Crystal record: Pd5Li (Cmmm)

Pd5Li was modelled from Pd5Cu (Cmmm) by replacing Cu by Li.

The geometry is from r2SCAN (VASP, 520 eV cutoff) under symmetry constraints. Single-point runs followed with SOGGA (VASP). Values from PBEsol (VASP) and the machine-learned potential PET-OMat-S follow a separate relaxation.

Computing times, on virtual CPUs of a shared Intel Xeon server
Method | k-points | One run
r2SCAN (VASP) | 10×10×10 | 2.6 min on 16 CPUs
PBEsol (VASP) | 10×10×10 | 2.2 min on 2 CPUs
SOGGA (VASP) | 10×10×10 | 3.4 min on 1 CPU
PET-OMat-S | n/a | under 1 s on 1 CPU
One run is the wall time to compute the 6-atom cell from scratch, at fixed geometry with those k-points, plus any analysis of its bands, orbitals and charges, which differs between methods.

SOGGA is a GGA for solids, which keeps the gradient expansion to second order. The density of states is a broadened average over interpolated bands, and can be 20% or more from the value at the Fermi level itself.

The crystal is orthorhombic (Cmmm). Its primitive cell in extended XYZ format, in Å:
6
Lattice="1.9229 -5.8589 0 1.9229 5.8589 0 0 0 3.8564" pbc="T T T"
Li 1.923 0 1.928
Pd 0 0 0
Pd 1.923 -1.935 0
Pd 1.923 1.935 0
Pd 1.923 -3.954 1.928
Pd 1.923 3.954 1.928

Formation energy (eV/atom): r2SCAN gives −0.179, PBEsol gives −0.154, PET-OMat-S gives −0.190
Volume per atom (Å³): r2SCAN gives 14.48, PBEsol gives 14.09, PET-OMat-S gives 14.80
Bulk modulus (GPa): PET-OMat-S gives 134
Density of states at E_F (states/eV per atom): r2SCAN gives 1.08, PBEsol gives 1.13, SOGGA gives 1.18

It has no band gap in r2SCAN, and the states at the Fermi level are mainly Pd d.

At 0 K, PET-OMat-S finds no imaginary vibration in a supercell of 48 atoms.